Crystal record: SrLaSn2O6 (R32)

The starting structure is that of SrLaFe2O6 (R32), with Fe replaced by Sn.

Structure relaxed by PBE in the program VASP. Relaxed separately: the machine-learned potential SevenNet-l3i5.

Computing times, on virtual CPUs of a shared server
Method | k-points | One run
PBE (VASP) | 7×7×7 | 3.4 min on 2 CPUs
r2SCAN (VASP) | 7×7×7 | 6.5 min on 2 CPUs
SevenNet-l3i5 | n/a | 1 s on 1 CPU
One run is the wall time to compute the 10-atom cell from scratch, at fixed geometry with those k-points, plus any analysis of its bands, orbitals and charges, which differs between methods.

A machine-learned potential finds that this structure, once disturbed, distorts and gains at least 30 meV per atom. The density of states is a broadened average over interpolated bands, and can be 20% or more from the value at the Fermi level itself.

The crystal is trigonal (R32). Its primitive cell in POSCAR format:
SrLaSn2O6
1.0
2.9753 1.7178 4.7791
-2.9753 1.7178 4.7791
0 -3.4356 4.7791
O Sr Sn La
6 1 2 1
Direct
0.4198 0.5802 0
0.5802 0 0.4198
0 0.4198 0.5802
0.8999 0.5 0.1001
0.5 0.1001 0.8999
0.1001 0.8999 0.5
0 0 0
0.2506 0.2506 0.2506
0.7494 0.7494 0.7494
0.5 0.5 0.5

At 0 K, SevenNet-l3i5 finds it unstable, with imaginary vibration at the zone centre (down to 95i cm⁻¹).

Property | Method and value
Formation energy (eV/atom) | PBE gives −2.263, SevenNet-l3i5 gives −2.257
Volume per atom (Å³) | PBE gives 14.66, SevenNet-l3i5 gives 14.52
Density of states at E_F (states/eV per atom) | PBE gives 0.11

It has no band gap in PBE, and the states at the Fermi level are mainly Sn s and O p.